Relaxed structures: Zr2Ti3Ni2

Films of Zr2Ti3Ni2 were cut with (010) or (110) faces. Each has the bulk's composition, and bare surfaces. Indices refer to the conventional cell of the ordered crystal (C2/m). The in-plane lattice was held at the bulk's, and all atoms relaxed.

Zr2Ti3Ni2 (C2/m), relaxed in r2SCAN+rVV10:
{"group": "C2/m", "cell": {"a": 10.234, "b": 3.958, "c": 6.65, "beta": 118.91}, "sites": [["Ni", "4i", 0.1378, 0.5, 0.2076], ["Ti", "2a", 0, 0, 0], ["Ti", "4i", 0.1291, 0, 0.4609], ["Zr", "4i", 0.1409, 0.5, 0.7929]]}

The (010) surface of Zr2Ti3Ni2 (C2/m), 9.7 Å film, relaxed in r2SCAN:
35
Lattice="9.1299 0.043 0 -1.2751 6.5586 0 0 0 20.7964" pbc="T T F"
Ti 3.927 3.301 6.254
Ni 7.869 0.513 6.616
Ti 5.605 1.281 6.571
Zr 0.756 2.257 6.601
Zr 7.099 4.345 6.601
Ti 2.25 5.321 6.571
Ni -0.014 6.089 6.616
Ni 5.188 2.927 8.319
Ni 2.667 3.674 8.319
Zr 3.121 0.964 8.38
Zr 4.734 5.637 8.38
Ti 0 0 8.473
Ti 7.533 2.255 8.501
Ti 0.322 4.347 8.501
Ni 7.754 0.489 10.398
Ti 5.511 1.178 10.398
Zr 0.915 2.244 10.398
Ti 3.927 3.301 10.398
Zr 6.94 4.357 10.398
Ti 2.344 5.423 10.398
Ni 0.101 6.112 10.398
Ti 0 0 12.323
Ti 7.533 2.255 12.295
Ti 0.322 4.347 12.295
Zr 3.121 0.964 12.417
Zr 4.734 5.637 12.417
Ni 5.188 2.927 12.477
Ni 2.667 3.674 12.477
Ni 7.869 0.513 14.18
Ti 5.605 1.281 14.225
Zr 0.756 2.257 14.195
Zr 7.099 4.345 14.195
Ti 2.25 5.321 14.225
Ni -0.014 6.089 14.18
Ti 3.927 3.301 14.543

The (010) surface of Zr2Ti3Ni2 (C2/m), 9.7 Å film, relaxed in PBEsol:
35
Lattice="9.0893 -0.0003 0 -1.3004 6.5352 0 0 0 20.7964" pbc="T T F"
Ti 3.894 3.267 6.292
Ni 7.833 0.451 6.643
Ni -0.044 6.084 6.643
Ti 5.552 1.222 6.666
Zr 0.748 2.258 6.695
Zr 7.041 4.277 6.695
Ti 2.237 5.313 6.666
Ni 5.144 2.921 8.341
Ni 2.645 3.614 8.341
Zr 3.086 0.944 8.431
Zr 4.702 5.591 8.431
Ti 0 0 8.501
Ti 7.496 2.194 8.533
Ti 0.293 4.341 8.533
Ni 7.706 0.443 10.398
Ti 5.464 1.163 10.398
Zr 0.906 2.239 10.398
Ti 3.894 3.267 10.398
Zr 6.883 4.296 10.398
Ti 2.325 5.372 10.398
Ni 0.083 6.092 10.398
Ti 0 0 12.295
Ti 7.496 2.194 12.263
Ti 0.293 4.341 12.263
Zr 3.086 0.944 12.365
Zr 4.702 5.591 12.365
Ni 5.144 2.921 12.456
Ni 2.645 3.614 12.456
Ti 5.552 1.222 14.13
Zr 0.748 2.258 14.102
Zr 7.041 4.277 14.102
Ti 2.237 5.313 14.13
Ni 7.833 0.451 14.154
Ni -0.044 6.084 14.154
Ti 3.894 3.267 14.504

The (010) surface of Zr2Ti3Ni2 (C2/m), 9.7 Å film, relaxed in r2SCAN+rVV10:
35
Lattice="9.1088 0.0408 0 -1.2737 6.5363 0 0 0 20.7964" pbc="T T F"
Ti 3.918 3.289 6.253
Ni 7.85 0.51 6.62
Ti 5.59 1.272 6.571
Zr 0.755 2.251 6.601
Zr 7.08 4.326 6.601
Ti 2.245 5.305 6.571
Ni -0.015 6.067 6.62
Ni 5.175 2.914 8.322
Ni 2.66 3.663 8.322
Zr 3.111 0.96 8.386
Zr 4.724 5.617 8.386
Ti 0 0 8.477
Ti 7.515 2.245 8.505
Ti 0.321 4.332 8.505
Ni 7.736 0.487 10.398
Ti 5.495 1.174 10.398
Zr 0.915 2.238 10.398
Ti 3.918 3.289 10.398
Zr 6.92 4.339 10.398
Ti 2.34 5.403 10.398
Ni 0.099 6.09 10.398
Ti 0 0 12.32
Ti 7.515 2.245 12.291
Ti 0.321 4.332 12.291
Zr 3.111 0.96 12.411
Zr 4.724 5.617 12.411
Ni 5.175 2.914 12.474
Ni 2.66 3.663 12.474
Ni 7.85 0.51 14.176
Ti 5.59 1.272 14.226
Zr 0.755 2.251 14.195
Zr 7.08 4.326 14.195
Ti 2.245 5.305 14.226
Ni -0.015 6.067 14.176
Ti 3.918 3.289 14.543

The (110) surface of Zr2Ti3Ni2 (C2/m), 14.3 Å film, relaxed in r2SCAN:
28
Lattice="5.501 0.0014 0 -2.4775 5.9567 0 0 0 26.2959" pbc="T T F"
Ni -0.267 0.698 6.732
Zr 1.757 4.209 6.702
Ti 4.126 2.71 7.281
Ti -0.985 5.298 7.496
Ti 1.428 1.893 8.256
Ni 0.293 3.829 8.993
Zr 4.097 0.359 9.071
Ni 1.404 0.028 9.975
Zr 3.149 3.58 9.951
Ti 0.213 1.892 10.936
Ti 0.343 4.55 11.317
Ti 2.985 1.262 11.832
Zr 3.021 5.501 12.599
Ni 1.756 3.084 12.666
Ni 0.339 5.323 13.63
Zr -0.926 2.906 13.697
Ti 1.587 1.189 14.464
Ti 1.751 3.857 14.979
Ti 4.359 0.559 15.36
Ni 3.168 2.422 16.321
Zr -1.055 4.827 16.345
Zr 0.475 2.092 17.225
Ni 1.801 4.578 17.302
Ti 3.144 0.557 18.04
Ti 3.079 3.109 18.8
Ti -2.032 5.698 19.015
Ni -0.662 1.751 19.564
Zr 0.338 4.198 19.594

The (110) surface of Zr2Ti3Ni2 (C2/m), 14.3 Å film, relaxed in PBEsol:
28
Lattice="5.4443 0.0005 0 -2.4529 5.9536 0 0 0 26.2959" pbc="T T F"
Ni 5.154 0.63 6.798
Zr 1.778 4.14 6.827
Ti 4.135 2.684 7.434
Ti -0.953 5.263 7.535
Ti 1.438 1.842 8.335
Zr 4.086 0.317 9.139
Ni 0.324 3.842 9.065
Zr 3.119 3.569 10.022
Ni -1.052 5.952 10.007
Ti 0.211 1.892 10.968
Ti 0.341 4.532 11.358
Ti 2.967 1.233 11.844
Zr 3.007 5.499 12.604
Ni 1.746 3.069 12.663
Ni 0.326 5.333 13.633
Zr -0.936 2.903 13.692
Ti 1.557 1.215 14.452
Ti 1.73 3.87 14.937
Ti 4.314 0.556 15.328
Ni 3.124 2.45 16.289
Zr -1.047 4.833 16.274
Zr 0.439 2.131 17.157
Ni 1.747 4.56 17.231
Ti 3.087 0.606 17.961
Ti 3.025 3.139 18.761
Ti -2.063 5.718 18.862
Ni -0.629 1.818 19.498
Zr 0.294 4.262 19.469

The (110) surface of Zr2Ti3Ni2 (C2/m), 14.3 Å film, relaxed in r2SCAN+rVV10:
28
Lattice="5.4843 -0.0015 0 -2.4732 5.941 0 0 0 26.2959" pbc="T T F"
Ni -0.265 0.701 6.742
Zr 1.744 4.197 6.708
Ti 4.111 2.7 7.293
Ti -0.976 5.29 7.504
Ti 1.424 1.888 8.271
Ni 0.286 3.815 9.007
Zr 4.09 0.354 9.083
Ni 1.401 0.027 9.981
Zr 3.136 3.568 9.964
Ti 0.211 1.89 10.944
Ti 0.34 4.539 11.322
Ti 2.976 1.254 11.835
Zr 3.013 5.484 12.599
Ni 1.747 3.072 12.666
Ni 0.337 5.31 13.63
Zr -0.929 2.898 13.696
Ti 1.58 1.187 14.461
Ti 1.744 3.844 14.974
Ti 4.346 0.551 15.352
Ni 3.156 2.414 16.314
Zr -1.052 4.814 16.332
Zr 0.467 2.088 17.213
Ni 1.797 4.567 17.289
Ti 3.133 0.553 18.025
Ti 3.06 3.092 18.792
Ti -2.027 5.682 19.003
Ni -0.663 1.741 19.554
Zr 0.34 4.185 19.588
